Relaxed structures: CaBi2O4

The crystal structure of CaBi2O4 was changed from R3m to Fd-3m, Imma or Cmcm. The composition was held, and the atoms and the lattice relaxed within each structure's symmetry.

CaBi2O4 (R3m), relaxed in PBE (VASP):
{"group": "R3m", "cell": {"a": 7.055, "c": 17.299}, "sites": [["Bi", "3a", 0, 0, 0.7533], ["Bi", "9b", 0.0045, 0.5022, 0.8768], ["Ca", "3a", 0, 0, 0.3746], ["Ca", "3a", 0, 0, 0.9983], ["O", "3a", 0, 0, 0.1345], ["O", "3a", 0, 0, 0.6233], ["O", "9b", 0.021, 0.5105, 0.1256], ["O", "9b", 0.1799, 0.3598, 0.953]]}

CaBi2O4 (Fd-3m), unstable to distortion according to a learned potential, relaxed in PBE (VASP):
{"group": "Fd-3m", "origin": 2, "cell": {"a": 10.014}, "sites": [["Bi", "16c", 0, 0, 0], ["Ca", "8b", 0.125, 0.125, 0.625], ["O", "32e", 0.0077, 0.0077, 0.2423]]}

CaBi2O4 (Imma), relaxed in PBE (VASP):
{"group": "Imma", "cell": {"a": 6.947, "b": 7.109, "c": 9.896}, "sites": [["Bi", "4c", 0.25, 0.25, 0.25], ["Bi", "4e", 0, 0.25, 0.876], ["Ca", "4b", 0, 0, 0.5], ["O", "8h", 0, 0.0159, 0.2588], ["O", "8i", 0.2357, 0.25, 0.4918]]}

CaBi2O4 (Cmcm), unstable to distortion according to a learned potential, relaxed in PBE (VASP):
{"group": "Cmcm", "cell": {"a": 3.413, "b": 11.48, "c": 11.422}, "sites": [["Bi", "8f", 0, 0.1319, 0.0776], ["Ca", "4c", 0, 0.3853, 0.25], ["O", "4b", 0, 0.5, 0], ["O", "4c", 0, 0.0262, 0.25], ["O", "8f", 0, 0.2258, 0.6209]]}
